Pt5S3Se7 (Cm)

This crystal was built from Sn5S3Se7 (Cm; itself made from SnSe2 by substitution) by replacing Sn by Pt.

The geometry is from PBE+D3(BJ) (GPAW, 550 eV cutoff) under symmetry constraints. Single-point runs followed with r2SCAN+rVV10 (VASP).

Computing times, on virtual CPUs of a shared server
Method | k-points | One run
PBE+D3(BJ) (GPAW) | 9×4×9 | 13 min on 8 CPUs
r2SCAN+rVV10 (VASP) | 9×4×9 | not given
One run is the wall time to compute the 15-atom cell from scratch, at fixed geometry with those k-points, plus any analysis of its bands, orbitals and charges, which differs between methods.

The cell's proportions changed by 22% as it relaxed. The density of states is a broadened average over interpolated bands, and can be 20% or more from the value at the Fermi level itself. The formation energy's elemental references include the S8 molecule.

The crystal is monoclinic (Cm). Its primitive cell in extended XYZ format, in Å:
15
Lattice="3.713 0 0 0 3.0249 7.4689 -1.8565 -10.6923 -0.9243" pbc="T T T"
S 0 1.811 5.349
S 1.856 -6.392 0.347
S 1.856 -4.013 4.518
Se 1.856 -0.893 3.58
Se 1.856 -1.57 0.564
Se 1.856 -9.498 1.25
Se 0 -6.03 5.966
Se 0 -6.81 3.046
Se 0 -3.646 1.827
Se 0 -1.319 6.315
Pt 1.856 -7.654 6.513
Pt 0 -7.895 0.762
Pt 1.856 -5.224 2.439
Pt 0 -2.506 4.08
Pt 1.856 0.299 5.8

Formation energy (eV/atom): PBE+D3(BJ) gives −0.390
Volume per atom (Å³): PBE+D3(BJ) gives 19.08
Density of states within 0.4 eV of E_F (states/eV per atom): PBE+D3(BJ) gives 0.23, r2SCAN+rVV10 gives 0.18

It has no band gap in PBE+D3(BJ), and the states at the Fermi level are mainly Pt d and Se p.